Relaxed structures: SnSiO4

In SnSiO4, one Sn atom in 6 (site 2 of 2) was replaced by V, In or Sb. All runs used one cell of 36 atoms, in which the atoms and the lattice relaxed.

SnSiO4 (P2), relaxed in PBE (VASP):
{"group": "P2", "cell": {"a": 5.23, "b": 5.806, "c": 9.795, "beta": 93.66}, "sites": [["O", "2e", 0.1238, 0.7146, 0.2031], ["O", "2e", 0.2022, 0.4998, 0.6329], ["O", "2e", 0.2539, 0.1284, 0.4126], ["O", "2e", 0.2997, 0.2105, 0.0814], ["O", "2e", 0.3111, 0.9127, 0.7429], ["O", "2e", 0.3224, 0.5335, 0.8981], ["Si", "1c", 0.5, 0.3695, 0], ["Si", "2e", 0.1765, 0.6616, 0.7678], ["Sn", "1b", 0, 0.312, 0.5], ["Sn", "2e", 0.3246, 0.9982, 0.2363]]}

V substituting for Sn (site 2 of 2) in SnSiO4 (P2), 1 in 6, spin-polarized, relaxed in PBE (VASP):
36
Lattice="-5.2375 5.8483 0.1745 -5.2375 -5.8483 0.1745 4.9277 0 9.4612" pbc="T T T"
Si -2.619 2.192 0.087
Si -7.856 2.087 0.262
O -3.74 1.27 0.848
O -8.896 1.164 1.131
O -6.924 3.038 1.197
O -7.049 -2.705 1.306
O -4.731 -1.582 2.015
O -4.677 4.145 2.191
Si -1.037 -2.005 2.274
Sn -3.637 0.017 2.345
O -1.756 -0.54 2.449
Si -6.248 -1.956 2.499
Sn -8.901 -0.037 2.676
O -7.013 -0.566 2.921
O -1.255 -2.898 3.629
O -0.968 2.889 3.63
O 1.057 0.837 4.038
O -4.028 0.796 4.08
V -0.155 1.842 4.818
Sn -5.392 1.844 4.992
O -1.367 0.837 5.597
O -6.757 0.796 5.904
O -4.579 -2.959 6.18
O -4.292 2.95 6.182
O -3.772 -0.566 7.063
O 1.447 -0.54 7.187
Sn -1.884 -0.037 7.308
Sn 3.327 0.017 7.291
Si 0.727 -2.005 7.361
Si -4.537 -1.956 7.486
O -0.87 -1.704 7.619
O -0.817 4.266 7.795
O 1.501 3.143 8.505
O 1.376 -2.81 8.613
O -1.889 1.164 8.853
O -1.808 -4.578 8.962

In substituting for Sn (site 2 of 2) in SnSiO4 (P2), 1 in 6, spin-polarized, relaxed in PBE (VASP):
36
Lattice="-5.2102 5.8207 0.175 -5.2102 -5.8207 0.175 4.9099 0 9.707" pbc="T T T"
Si -2.605 2.171 0.087
Si -7.815 2.146 0.262
O -3.619 1.255 0.99
O -8.894 1.224 1.088
O -6.852 -2.686 1.155
O -6.926 3.097 1.241
O -4.587 -1.626 2.125
O -4.603 4.141 2.115
Si -0.963 -1.992 2.307
Si -6.169 -1.947 2.438
Sn -3.544 0.003 2.485
O -1.658 -0.529 2.6
Sn -8.804 -0.011 2.604
O -6.883 -0.481 2.671
O -1.125 -2.942 3.629
O -1.189 2.943 3.567
O 1.228 0.665 4.025
O -3.998 0.721 4.239
In -0.15 1.853 4.941
Sn -5.36 1.808 5.116
O -1.529 0.665 5.857
O -6.722 0.721 5.993
O -4.385 2.878 6.428
O -4.322 -2.878 6.49
O 1.358 -0.529 7.282
Sn 3.243 0.003 7.397
Si 0.663 -1.992 7.575
O -3.837 -0.481 7.561
Sn -1.916 -0.011 7.628
Si -4.551 -1.947 7.794
O -0.907 -1.679 7.942
O -0.923 4.194 7.932
O 1.416 -2.724 8.816
O 3.318 1.255 8.892
O 1.342 3.134 8.902
O -1.827 1.224 9.144

Sb substituting for Sn (site 2 of 2) in SnSiO4 (P2), 1 in 6, spin-polarized, relaxed in PBE (VASP):
36
Lattice="-5.3011 5.6562 0.3038 -5.3011 -5.6562 0.3038 4.7535 0 9.5603" pbc="T T T"
Si -2.651 1.97 0.152
Si -7.952 2.14 0.456
O -3.757 1.055 0.951
O -9.036 1.192 1.232
O -7.087 3.126 1.424
O -7.122 -2.743 1.489
O -4.807 -1.687 2.273
Si -1.043 -1.875 2.41
O -4.774 4.131 2.392
Sn -3.723 -0.074 2.551
Si -6.363 -1.977 2.707
O -1.799 -0.461 2.801
Sn -8.939 0.077 2.833
O -7.066 -0.513 2.978
O -1.201 -2.909 3.651
O -1.212 2.801 3.779
O -3.97 -4.398 4.05
O -4.169 0.632 4.31
Sb -0.274 1.529 4.932
Sn -5.575 1.606 5.236
O -1.879 1.259 6.118
O -6.981 0.632 6.162
O -4.637 -2.855 6.389
O -4.648 2.747 6.517
O 1.251 -0.461 7.063
Sn 3.176 -0.074 7.313
Si 0.496 -1.875 7.454
O -4.084 -0.513 7.493
Sn -2.211 0.077 7.639
Si -4.787 -1.977 7.765
O -1.075 -1.525 7.776
O -1.042 3.969 7.895
O 1.238 -2.53 8.744
O 1.273 2.913 8.679
O 3.21 1.055 8.913
O -2.114 1.192 9.24
